Crystal record: Ca4AlGa3O10 (Fmm2)

This crystal was modelled from Ca2Al2O5 (Fmmm) by replacing 75% of the Al by Ga in an ordered pattern.

How was it computed?
We optimised the atoms and lattice with plane-wave HSE06 in our DFT code, keeping the symmetry. For comparison we relaxed it with r2SCAN (our DFT code) and the machine-learned potential SevenNet-l3i5.

Computing times, on virtual CPUs of a shared AMD EPYC server
Method | k-points | One run
HSE06 (our DFT code) | 3×3×3 | 1.7 min on 1 CPU
r2SCAN (our DFT code) | 4×4×4 | 70 s on 1 CPU
LAK (VASP) | 4×4×4 | not given
MN15 (VASP) | 3×3×3 | not given
SevenNet-l3i5 | n/a | under 1 s on 1 CPU
One run is the wall time to compute the 18-atom cell from scratch, at fixed geometry with those k-points, plus any analysis of its bands, orbitals and charges, which differs between methods. Semilocal runs correct the energies, forces and stresses of HSE06 (our DFT code) for a coarse k-mesh, and a single run's time leaves them out.

The HSE06 k-mesh is coarse, which can put its gap about 0.05 eV off.

Where are the atoms?
data_Ca4AlGa3O10
_symmetry_space_group_name_H-M 'Fmm2'
_symmetry_Int_Tables_number 42
_cell_length_a 7.902
_cell_length_b 14.373
_cell_length_c 7.667
_cell_angle_alpha 90
_cell_angle_beta 90
_cell_angle_gamma 90
loop_
_atom_site_label
_atom_site_fract_x
_atom_site_fract_y
_atom_site_fract_z
O1 0.25 0.25 0.2492
O2 0.3382 0 0.0091
O3 0 0.232 0.4989
O4 0 0.1082 0.2029
O5 0 0.3953 0.2924
Ga1 0 0.2514 0.2491
Ga2 0 0 0.3229
Al1 0 0 0.6768
Ca1 0.2809 0.1431 0.4992

What does the calculation predict?
Method | Band gap (eV) | Formation energy (eV/atom) | Volume per atom (Å³) | Bulk modulus (GPa)
HSE06 | 4.39 | −2.607 | 12.09 | n/a
r2SCAN | 3.38 | −2.778 | 12.06 | n/a
SevenNet-l3i5 | n/a | −2.522 | 12.52 | 117

In HSE06 the gap is direct. MN15 typically makes a semiconductor's gap 1.1 eV too wide. The hybrid MN15 in the program VASP disagrees on the band gap, giving 6.20 eV.

What is known of its stability?
At 0 K, HSE06 finds no imaginary vibration at the zone centre. Its HSE06 energy of mixing from Ca2Al2O5 and Ca2Ga2O5 in the Fmmm structure is +7 meV/atom.